Monoclinic Co2TaNbO8 from first principles

The starting structure is that of CrNbO4 (C2/m), with Cr replaced by Co, and the Nb on one of its sites replaced by Ta.

Method
VASP relaxed the atoms and the lattice in PBE+U, with PBE PAW potentials (O, Co, Nb_pv, Ta_pv), a 520 eV cutoff, Gaussian smearing of 0.05 eV, U = 3.32 eV on Co d and 4×4×3 k-points along the computed cell's own vectors. r2SCAN was run once at that geometry, with no U, from the same starting spins. The spins are collinear and spin–orbit coupling is left out, so no moment has an orbital part. An atom's moment is the part within a sphere round it, so the atoms' moments needn't add up to the cell's.

Computing times, on virtual CPUs of a shared server
Method | k-points | Work | Runs | Total CPU time
PBE+U (VASP) | 4×4×3 | 1 cell of 24 atoms, relaxed | 19 | 41 h
r2SCAN (VASP) | 4×4×3 | 1 cell of 24 atoms, fixed geometry | 1 | 52 min
A total includes any relaxation, mostly from another method's geometry, and further runs for band edges, spin states, other properties or references, whose cells and meshes can differ.

The PBE+U formation energy is against the pure elements, each relaxed by the same method but with no U on Co. It includes the fitted corrections of Wang et al. (2021) that the Materials Project uses: −0.687 eV for each O and −1.638 eV for each Co. In a test on known compounds, such values lay typically 0.05 eV per atom from measured enthalpies, and over 0.18 in one case of ten. It doesn't show whether the crystal is stable against other compounds.

Results
Net spin moment of the 24-atom cell: PBE+U gives 0.00 μB, r2SCAN gives 0.01 μB
Formation energy: PBE+U gives −2.314 eV/atom
Volume: PBE+U gives 11.93 Å³ per atom

In PBE+U the state given has no atom with a moment of 0.1 μB or more, and a gap at the computed k-points. Its spins started with sizes of 0.6 μB on Co and 0.6 μB on Nb. The crystal was first relaxed from a start with parallel spins, and two other patterns of signs were then tried at that geometry. Both ended with much the same moments as the first. An order that wasn't tried may lie lower. The same was done from high starting moments on Co, which ended 0 meV per atom higher, with up to 3.1 μB on Co. The relaxation kept the symmetry of the atoms and their starting spins. Any distortions of under 0.02 Å were then averaged out.

Structure
The crystal is monoclinic, C2/m (No. 12), with a = 9.434 Å, b = 8.611 Å, c = 7.688 Å, β = 113.5°. These and the sites are of the conventional cell, and the computed one has 24 atoms.

Element | Site | Position | Spin moment in PBE+U (μB) | Spin moment in r2SCAN (μB)
O | 4i | 0.1525, 0, 0.5750 | 0.00 | 0.00
O | 4i | 0.1442, 0, 0.0737 | 0.00 | 0.00
O | 8j | 0.1478, 0.3308, 0.0713 | 0.00 | 0.00
O | 8j | 0.3323, 0.1497, 0.4106 | 0.00 | 0.00
O | 8j | 0.0046, 0.1493, 0.2514 | 0.00 | 0.00
Co | 4i | 0.1767, 0, 0.3377 | 0.00 | 0.00
Co | 4g | 0, 0.1743, 0 | 0.00 | 0.00
Nb | 4i | 0.7708, 0, 0.1392 | 0.00 | 0.00
Ta | 4h | 0, 0.2250, 1/2 | 0.00 | 0.00